Relaxed structures: Cd2AlNbS6

One point defect at a time was put into Cd2AlNbS6: Cd interstitial; O interstitial. The perfect cell has 30 atoms. Its lattice was held, and the atoms relaxed.

A neutral Cd interstitial in Cd2AlNbS6 (R3), 30-atom cell, relaxed in PBE (Quantum ESPRESSO):
31
Lattice="4.2608 3.5386 3.1977 -4.2608 -3.5386 3.1977 11.7545 -14.1536 0" pbc="T T T"
Nb 9.501 -11.44 0
Cd 6.993 -8.42 0
Cd 4.354 -5.243 0
Al 2.085 -2.51 0
Cd 0.002 -0.002 0
S 4.24 -2.548 1.128
S 9.414 -13.756 1.224
S 8.389 -6.829 1.288
S 2.315 -8.24 2.022
S 1.404 -1.241 1.955
S 8.66 -10.756 2.087
S 6.032 -12.939 2.336
S 4.987 -6.021 2.368
S 4.03 0.941 2.469
Al 8.323 -12.911 3.198
Cd 11.99 -11.548 3.198
Cd 9.482 -8.527 3.198
Nb 4.461 -8.261 3.198
Al 7.248 -5.837 3.198
Cd 2.287 -5.644 3.198
Cd -0.25 -2.588 3.198
Nb 3.633 -1.485 3.198
S 7.753 -15.135 3.925
S 6.835 -8.12 3.941
S 5.864 -1.199 4.048
S 10.383 -12.951 4.444
S 9.38 -6.007 4.365
S 3.106 -3.489 4.417
S 7.512 -11.709 5.17
S 3.421 -7.321 5.203
S 2.375 -0.434 5.169

A neutral O interstitial in Cd2AlNbS6 (R3), 30-atom cell, relaxed in PBE (Quantum ESPRESSO):
31
Lattice="4.2608 3.5386 3.1977 -4.2608 -3.5386 3.1977 11.7545 -14.1536 0" pbc="T T T"
Nb 9.981 -11.97 0.023
Al 1.79 -2.192 0.035
Cd 7.525 -9.047 0.066
Cd 4.839 -5.839 0.052
S 4.01 -2.386 1.098
S 8.209 -6.791 1.316
S 9.196 -13.802 1.375
S 8.663 -10.769 1.925
S 1.254 -0.999 2.021
S 2.342 -8.08 2.071
S 3.815 0.995 2.449
S 5.867 -12.966 2.499
S 4.857 -5.968 2.534
Cd -0.443 -2.417 3.15
Al 8.114 -12.731 3.187
Cd 13.118 -12.442 3.176
Cd 10.164 -9.264 3.225
Al 7.131 -5.697 3.241
Cd 2.173 -5.578 3.217
Nb 3.537 -1.489 3.215
Nb 4.653 -8.478 3.253
S 7.847 -14.978 4.098
S 10.503 -12.591 4.073
S 6.771 -7.987 4.122
S 5.649 -0.963 4.105
S 9.368 -5.838 4.329
S 2.843 -3.331 4.484
S 3.285 -7.269 5.14
S 2.169 -0.238 5.083
S 7.693 -11.575 5.24
O 10.431 -13.624 5.381
